Relaxed structures: CaO

A uniaxial stress strained CaO along [111]. Positive strain is tensile. The atoms and the rest of the lattice relaxed, so that the only stress is the imposed one.

CaO (Fm-3m), relaxed in rev-vdW-DF2 (CP2K):
{"group": "Fm-3m", "cell": {"a": 4.82}, "sites": [["Ca", "4a", 0, 0, 0], ["O", "4b", 0, 0, 0.5]]}

CaO (Fm-3m), -1.6% uniaxial strain along [111], relaxed in PBEsol (VASP):
{"group": "R-3m", "cell": {"a": 3.39, "c": 8.14}, "sites": [["Ca", "3a", 0, 0, 0], ["O", "3b", 0, 0, 0.5]]}

CaO (Fm-3m), -1.6% uniaxial strain along [111], relaxed in PBE (GPAW):
{"group": "R-3m", "cell": {"a": 3.434, "c": 8.247}, "sites": [["Ca", "3a", 0, 0, 0], ["O", "3b", 0, 0, 0.5]]}

CaO (Fm-3m), -1.6% uniaxial strain along [111], relaxed in rev-vdW-DF2 (CP2K):
{"group": "R-3m", "cell": {"a": 3.421, "c": 8.216}, "sites": [["Ca", "3a", 0, 0, 0], ["O", "3b", 0, 0, 0.5]]}

CaO (Fm-3m), -0.8% uniaxial strain along [111], relaxed in PBEsol (VASP):
{"group": "R-3m", "cell": {"a": 3.383, "c": 8.206}, "sites": [["Ca", "3a", 0, 0, 0], ["O", "3b", 0, 0, 0.5]]}

CaO (Fm-3m), -0.8% uniaxial strain along [111], relaxed in PBE (GPAW):
{"group": "R-3m", "cell": {"a": 3.427, "c": 8.314}, "sites": [["Ca", "3a", 0, 0, 0], ["O", "3b", 0, 0, 0.5]]}

CaO (Fm-3m), -0.8% uniaxial strain along [111], relaxed in rev-vdW-DF2 (CP2K):
{"group": "R-3m", "cell": {"a": 3.415, "c": 8.283}, "sites": [["Ca", "3a", 0, 0, 0], ["O", "3b", 0, 0, 0.5]]}

CaO (Fm-3m), +0.8% uniaxial strain along [111], relaxed in PBEsol (VASP):
{"group": "R-3m", "cell": {"a": 3.371, "c": 8.339}, "sites": [["Ca", "3a", 0, 0, 0], ["O", "3b", 0, 0, 0.5]]}

CaO (Fm-3m), +0.8% uniaxial strain along [111], relaxed in PBE (GPAW):
{"group": "R-3m", "cell": {"a": 3.416, "c": 8.448}, "sites": [["Ca", "3a", 0, 0, 0], ["O", "3b", 0, 0, 0.5]]}

CaO (Fm-3m), +0.8% uniaxial strain along [111], relaxed in rev-vdW-DF2 (CP2K):
{"group": "R-3m", "cell": {"a": 3.403, "c": 8.416}, "sites": [["Ca", "3a", 0, 0, 0], ["O", "3b", 0, 0, 0.5]]}

CaO (Fm-3m), +1.6% uniaxial strain along [111], relaxed in PBEsol (VASP):
{"group": "R-3m", "cell": {"a": 3.365, "c": 8.405}, "sites": [["Ca", "3a", 0, 0, 0], ["O", "3b", 0, 0, 0.5]]}

CaO (Fm-3m), +1.6% uniaxial strain along [111], relaxed in PBE (GPAW):
{"group": "R-3m", "cell": {"a": 3.411, "c": 8.515}, "sites": [["Ca", "3a", 0, 0, 0], ["O", "3b", 0, 0, 0.5]]}

CaO (Fm-3m), +1.6% uniaxial strain along [111], relaxed in rev-vdW-DF2 (CP2K):
{"group": "R-3m", "cell": {"a": 3.397, "c": 8.483}, "sites": [["Ca", "3a", 0, 0, 0], ["O", "3b", 0, 0, 0.5]]}

CaO (Fm-3m), +1.6% uniaxial strain along [111], other dimensions held, relaxed in PBEsol (VASP):
{"group": "R-3m", "cell": {"a": 3.377, "c": 8.405}, "sites": [["Ca", "3a", 0, 0, 0], ["O", "3b", 0, 0, 0.5]]}

CaO (Fm-3m), +1.6% uniaxial strain along [111], other dimensions held, relaxed in PBE (GPAW):
{"group": "R-3m", "cell": {"a": 3.422, "c": 8.515}, "sites": [["Ca", "3a", 0, 0, 0], ["O", "3b", 0, 0, 0.5]]}

CaO (Fm-3m), +1.6% uniaxial strain along [111], other dimensions held, relaxed in rev-vdW-DF2 (CP2K):
{"group": "R-3m", "cell": {"a": 3.409, "c": 8.483}, "sites": [["Ca", "3a", 0, 0, 0], ["O", "3b", 0, 0, 0.5]]}
